Relaxed structures: Ag2CdGeTe2Se2

In Ag2CdGeTe2Se2, every Ag atom was replaced by Na or Cu. Each began in the structure of Ag2CdGeTe2Se2, and the atoms and the lattice relaxed within its symmetry.

Ag2CdGeTe2Se2 (C2), relaxed in optPBE-vdW (VASP):
{"group": "C2", "cell": {"a": 13.905, "b": 6.234, "c": 6.218, "beta": 115.28}, "sites": [["Ag", "4c", 0.2487, 0.4799, 0.2799], ["Cd", "2a", 0, 0.0035, 0], ["Ge", "2b", 0, 0.5242, 0.5], ["Se", "4c", 0.1158, 0.7346, 0.3743], ["Te", "4c", 0.1302, 0.2717, 0.8497]]}

Ag2CdGeTe2Se2 (C2), relaxed in BLYP+D3(BJ) (SIESTA):
{"group": "C2", "cell": {"a": 13.384, "b": 5.982, "c": 6.174, "beta": 114.83}, "sites": [["Ag", "4c", 0.2298, 0.4157, 0.2778], ["Cd", "2a", 0, 0.068, 0], ["Ge", "2b", 0, 0.554, 0.5], ["Se", "4c", 0.1123, 0.7536, 0.3385], ["Te", "4c", 0.1402, 0.2697, 0.8146]]}

Na2CdGeTe2Se2 (C2), relaxed in PBEsol (our DFT code):
{"group": "C2", "cell": {"a": 13.686, "b": 5.141, "c": 6.434, "beta": 102.63}, "sites": [["Cd", "2a", 0, 0.0505, 0], ["Ge", "2b", 0, 0.5782, 0.5], ["Na", "4c", 0.2314, 0.3261, 0.2883], ["Se", "4c", 0.1127, 0.7875, 0.3193], ["Te", "4c", 0.1295, 0.322, 0.7845]]}

Na2CdGeTe2Se2 (C2), relaxed in optPBE-vdW (VASP):
{"group": "C2", "cell": {"a": 14.003, "b": 5.147, "c": 6.681, "beta": 104.01}, "sites": [["Cd", "2a", 0, 0.0501, 0], ["Ge", "2b", 0, 0.5736, 0.5], ["Na", "4c", 0.2331, 0.3308, 0.2855], ["Se", "4c", 0.1126, 0.7855, 0.3267], ["Te", "4c", 0.1305, 0.3218, 0.7912]]}

Na2CdGeTe2Se2 (C2), relaxed in PBE0 (our DFT code):
{"group": "C2", "cell": {"a": 13.977, "b": 5.245, "c": 6.457, "beta": 103.2}, "sites": [["Cd", "2a", 0, 0.043, 0], ["Ge", "2b", 0, 0.5683, 0.5], ["Na", "4c", 0.2367, 0.3448, 0.2872], ["Se", "4c", 0.109, 0.7785, 0.3249], ["Te", "4c", 0.1262, 0.321, 0.7873]]}

Na2CdGeTe2Se2 (C2), relaxed in HSE06 (our DFT code):
{"group": "C2", "cell": {"a": 13.98, "b": 5.27, "c": 6.451, "beta": 103.24}, "sites": [["Cd", "2a", 0, 0.0426, 0], ["Ge", "2b", 0, 0.5676, 0.5], ["Na", "4c", 0.2371, 0.3468, 0.2871], ["Se", "4c", 0.1089, 0.7777, 0.325], ["Te", "4c", 0.1263, 0.3204, 0.7874]]}

Na2CdGeTe2Se2 (C2), relaxed in BLYP+D3(BJ) (SIESTA) (doubtful: it relaxed to a cell whose proportions differ from the given one's by over 8%):
{"group": "C2", "cell": {"a": 13.735, "b": 4.755, "c": 6.807, "beta": 105.66}, "sites": [["Cd", "2a", 0, 0.0437, 0], ["Ge", "2b", 0, 0.5717, 0.5], ["Na", "4c", 0.2308, 0.326, 0.2814], ["Se", "4c", 0.1172, 0.7979, 0.334], ["Te", "4c", 0.1356, 0.3184, 0.8038]]}

Cu2CdGeTe2Se2 (C2), relaxed in optPBE-vdW (VASP):
{"group": "C2", "cell": {"a": 13.119, "b": 6.091, "c": 6.08, "beta": 116.68}, "sites": [["Cd", "2a", 0, 0.9872, 0], ["Cu", "4c", 0.25, 0.9923, 0.7236], ["Ge", "2b", 0, 0.5214, 0.5], ["Se", "4c", 0.1337, 0.7358, 0.396], ["Te", "4c", 0.1407, 0.2675, 0.8712]]}

Cu2CdGeTe2Se2 (C2), relaxed in PBE0 (our DFT code):
{"group": "C2", "cell": {"a": 12.936, "b": 5.998, "c": 5.986, "beta": 116.48}, "sites": [["Cd", "2a", 0, 0.9849, 0], ["Cu", "4c", 0.25, 0.9944, 0.7227], ["Ge", "2b", 0, 0.5188, 0.5], ["Se", "4c", 0.13, 0.7335, 0.3969], ["Te", "4c", 0.1381, 0.2703, 0.8679]]}

Cu2CdGeTe2Se2 (C2), relaxed in BLYP+D3(BJ) (SIESTA):
{"group": "C2", "cell": {"a": 12.944, "b": 6.022, "c": 6.017, "beta": 116.71}, "sites": [["Cd", "2a", 0, 0.9868, 0], ["Cu", "4c", 0.2492, 0.4917, 0.2774], ["Ge", "2b", 0, 0.521, 0.5], ["Se", "4c", 0.1336, 0.739, 0.3931], ["Te", "4c", 0.1407, 0.2653, 0.8728]]}

Na2CdGeTe2Se2 (C2), held on the lattice of Ag2CdGeTe2Se2, relaxed in r2SCAN (our DFT code):
{"group": "C2", "cell": {"a": 13.767, "b": 6.134, "c": 6.106, "beta": 115.17}, "sites": [["Cd", "2a", 0, 0.0427, 0], ["Ge", "2b", 0, 0.5356, 0.5], ["Na", "4c", 0.2416, 0.4501, 0.3073], ["Se", "4c", 0.0985, 0.7358, 0.3387], ["Te", "4c", 0.1313, 0.2749, 0.8228]]}

Na2CdGeTe2Se2 (C2), held on the lattice of Ag2CdGeTe2Se2, relaxed in PBEsol (our DFT code):
{"group": "C2", "cell": {"a": 13.517, "b": 6.096, "c": 6.087, "beta": 115.62}, "sites": [["Cd", "2a", 0, 0.0637, 0], ["Ge", "2b", 0, 0.5452, 0.5], ["Na", "4c", 0.2363, 0.431, 0.3107], ["Se", "4c", 0.0959, 0.7403, 0.3221], ["Te", "4c", 0.1359, 0.2743, 0.8151]]}

Na2CdGeTe2Se2 (C2), held on the lattice of Ag2CdGeTe2Se2, relaxed in optPBE-vdW (VASP):
{"group": "C2", "cell": {"a": 13.906, "b": 6.233, "c": 6.219, "beta": 115.29}, "sites": [["Cd", "2a", 0, 0.0476, 0], ["Ge", "2b", 0, 0.5376, 0.5], ["Na", "4c", 0.2411, 0.4463, 0.3053], ["Se", "4c", 0.0997, 0.7359, 0.3369], ["Te", "4c", 0.133, 0.2751, 0.822]]}

Na2CdGeTe2Se2 (C2), held on the lattice of Ag2CdGeTe2Se2, relaxed in PBE0 (our DFT code):
{"group": "C2", "cell": {"a": 13.854, "b": 6.127, "c": 6.11, "beta": 115.16}, "sites": [["Cd", "2a", 0, 0.0345, 0], ["Ge", "2b", 0, 0.5322, 0.5], ["Na", "4c", 0.2437, 0.4575, 0.3051], ["Se", "4c", 0.0995, 0.7342, 0.3444], ["Te", "4c", 0.1286, 0.275, 0.8258]]}

Na2CdGeTe2Se2 (C2), held on the lattice of Ag2CdGeTe2Se2, relaxed in HSE06 (our DFT code):
{"group": "C2", "cell": {"a": 13.858, "b": 6.133, "c": 6.117, "beta": 115.2}, "sites": [["Cd", "2a", 0, 0.0337, 0], ["Ge", "2b", 0, 0.5318, 0.5], ["Na", "4c", 0.2438, 0.4582, 0.3048], ["Se", "4c", 0.0996, 0.7341, 0.345], ["Te", "4c", 0.1286, 0.275, 0.8263]]}

Na2CdGeTe2Se2 (C2), held on the lattice of Ag2CdGeTe2Se2, relaxed in BLYP+D3(BJ) (SIESTA):
{"group": "C2", "cell": {"a": 13.385, "b": 5.978, "c": 6.177, "beta": 114.85}, "sites": [["Cd", "2a", 0, 0.0785, 0], ["Ge", "2b", 0, 0.5564, 0.5], ["Na", "4c", 0.2283, 0.4052, 0.2994], ["Se", "4c", 0.1027, 0.7513, 0.3194], ["Te", "4c", 0.1428, 0.276, 0.8082]]}
